Monoclinic GaAlBSbP2 from first principles

This crystal was built from GaAlBAs3 (Imm2; itself made from GaAs by substitution) by replacing As by P, then replacing 33.3% of the P by Sb in an ordered pattern.

How was it computed?
Our DFT code relaxed the cell in r2SCAN, with our DFT code's soft PAW datasets, plane waves to 500 eV, Gaussian smearing of 0.02 eV. That geometry also served for G0W0@HSE06 (VASP).

Computing times, on virtual CPUs of a shared AMD EPYC server
Method | k-points | One run
r2SCAN (our DFT code) | 6×6×6 | 2.2 min on 1 CPU
M06 (VASP) | 3×3×3 | not given
HSE06 (VASP) | 3×3×3 | not given
G0W0@HSE06 (VASP) | 2×2×2 | not given
evGW@r2SCAN (VASP) | 2×2×2 | not given
One run is the wall time to compute the 12-atom cell from scratch, at fixed geometry with those k-points, plus any analysis of its bands, orbitals and charges, which differs between methods.

The G0W0@HSE06 gap is rough, as its basis and k-mesh aren't fully converged. Spin-orbit coupling is left out of the properties listed below, though the crystal holds Sb. The formation energy's elemental references include orthorhombic P.

Where are the atoms?
The crystal is monoclinic (C2). Its primitive cell in extended XYZ format, in Å:
12
Lattice="-3.7896 3.7564 0 -3.7857 -3.7525 0 1.8929 1.8763 8.2843" pbc="T T T"
B 1.737 1.922 8.196
B -1.739 1.832 8.196
Al -2.038 1.706 2.656
Al -1.749 -1.704 2.656
Ga -3.745 3.617 5.748
Ga -3.833 0.142 5.748
P -3.789 1.879 4.191
P -1.894 0.001 1.021
P -1.896 3.755 7.171
P -1.894 0.001 7.098
Sb -0.001 1.877 4.199
Sb -5.681 0.003 1.111

What is known of its stability?
At 0 K, r2SCAN finds no imaginary vibration at the zone centre. Its r2SCAN energy of mixing from GaAlBP3 and GaAlBSb3 in the Imm2 structure is +85 meV/atom.

What does the calculation predict?
Method | Band gap (eV) | Formation energy (eV/atom) | Volume per atom (Å³)
r2SCAN | 0.43 | −0.132 | 19.63
G0W0@HSE06 | 1.05 | n/a | n/a

In r2SCAN the gap is direct in this ordered cell; the valence edge is mainly P p and Sb p. evGW@r2SCAN tends to overestimate gaps. The self-consistent evGW@r2SCAN in the program VASP gives a band gap of 1.01 eV. M06 typically makes a semiconductor's gap 0.5 eV too wide. The hybrid M06 in the program VASP disagrees on the band gap, giving 1.65 eV. PBEsol in our DFT code disagrees on the band gap, giving 0.07 eV.